Relaxed structures: CdTiO3

Hydrostatic pressure was applied to CdTiO3. The atoms and the lattice relaxed at each pressure.

CdTiO3 (R-3), at 2 GPa, relaxed in r2SCAN (VASP):
{"group": "R-3", "cell": {"a": 5.245, "c": 14.831}, "sites": [["Cd", "6c", 0, 0, 0.3635], ["O", "18f", 0.0118, 0.6212, 0.4258], ["Ti", "6c", 0, 0, 0.1502]]}

CdTiO3 (R-3), at 2 GPa, relaxed in PBEsol (VASP):
{"group": "R-3", "cell": {"a": 5.227, "c": 14.754}, "sites": [["Cd", "6c", 0, 0, 0.3637], ["O", "18f", 0.0123, 0.3906, 0.4257], ["Ti", "6c", 0, 0, 0.1498]]}

CdTiO3 (R-3), at 4 GPa, relaxed in r2SCAN (VASP):
{"group": "R-3", "cell": {"a": 5.232, "c": 14.743}, "sites": [["Cd", "6c", 0, 0, 0.3639], ["O", "18f", 0.0121, 0.6211, 0.4255], ["Ti", "6c", 0, 0, 0.1502]]}

CdTiO3 (R-3), at 4 GPa, relaxed in PBEsol (VASP):
{"group": "R-3", "cell": {"a": 5.214, "c": 14.662}, "sites": [["Cd", "6c", 0, 0, 0.3641], ["O", "18f", 0.0126, 0.391, 0.4253], ["Ti", "6c", 0, 0, 0.1498]]}

CdTiO3 (R-3), at 6 GPa, relaxed in r2SCAN (VASP):
{"group": "R-3", "cell": {"a": 5.219, "c": 14.658}, "sites": [["Cd", "6c", 0, 0, 0.3643], ["O", "18f", 0.0123, 0.3913, 0.4252], ["Ti", "6c", 0, 0, 0.1502]]}

CdTiO3 (R-3), at 6 GPa, relaxed in PBEsol (VASP):
{"group": "R-3", "cell": {"a": 5.201, "c": 14.573}, "sites": [["Cd", "6c", 0, 0, 0.3646], ["O", "18f", 0.0128, 0.3914, 0.425], ["Ti", "6c", 0, 0, 0.1497]]}

CdTiO3 (R-3), at 8 GPa, relaxed in r2SCAN (VASP):
{"group": "R-3", "cell": {"a": 5.207, "c": 14.574}, "sites": [["Cd", "6c", 0, 0, 0.3647], ["O", "18f", 0.0125, 0.3917, 0.4249], ["Ti", "6c", 0, 0, 0.1502]]}

CdTiO3 (R-3), at 8 GPa, relaxed in PBEsol (VASP):
{"group": "R-3", "cell": {"a": 5.189, "c": 14.485}, "sites": [["Cd", "6c", 0, 0, 0.365], ["O", "18f", 0.0131, 0.3919, 0.4247], ["Ti", "6c", 0, 0, 0.1497]]}
